Relaxed structures: SnMoS3Se

Hydrostatic pressure was applied to SnMoS3Se. The atoms and the lattice relaxed at each pressure.

SnMoS3Se (P3m1), at 1.5 GPa, relaxed in rVV10:
{"group": "P3m1", "cell": {"a": 3.558, "c": 11.603}, "sites": [["Mo", "1c", "2/3", "1/3", 0.1242], ["S", "1a", 0, 0, 0.0021], ["S", "1b", "1/3", "2/3", 0.2461], ["S", "1c", "2/3", "1/3", 0.7641], ["Se", "1a", 0, 0, 0.4827], ["Sn", "1b", "1/3", "2/3", 0.6309]]}

SnMoS3Se (P3m1), at 3 GPa, relaxed in rVV10:
{"group": "P3m1", "cell": {"a": 3.537, "c": 11.415}, "sites": [["Mo", "1c", "2/3", "1/3", 0.1243], ["S", "1a", 0, 0, 0.9998], ["S", "1b", "1/3", "2/3", 0.2486], ["S", "1c", "2/3", "1/3", 0.7663], ["Se", "1a", 0, 0, 0.4801], ["Sn", "1b", "1/3", "2/3", 0.631]]}

SnMoS3Se (P3m1), at 6 GPa, relaxed in rVV10:
{"group": "P3m1", "cell": {"a": 3.498, "c": 11.158}, "sites": [["Mo", "1c", "2/3", "1/3", 0.1244], ["S", "1a", 0, 0, 0.9963], ["S", "1b", "1/3", "2/3", 0.2522], ["S", "1c", "2/3", "1/3", 0.7696], ["Se", "1a", 0, 0, 0.4762], ["Sn", "1b", "1/3", "2/3", 0.6312]]}
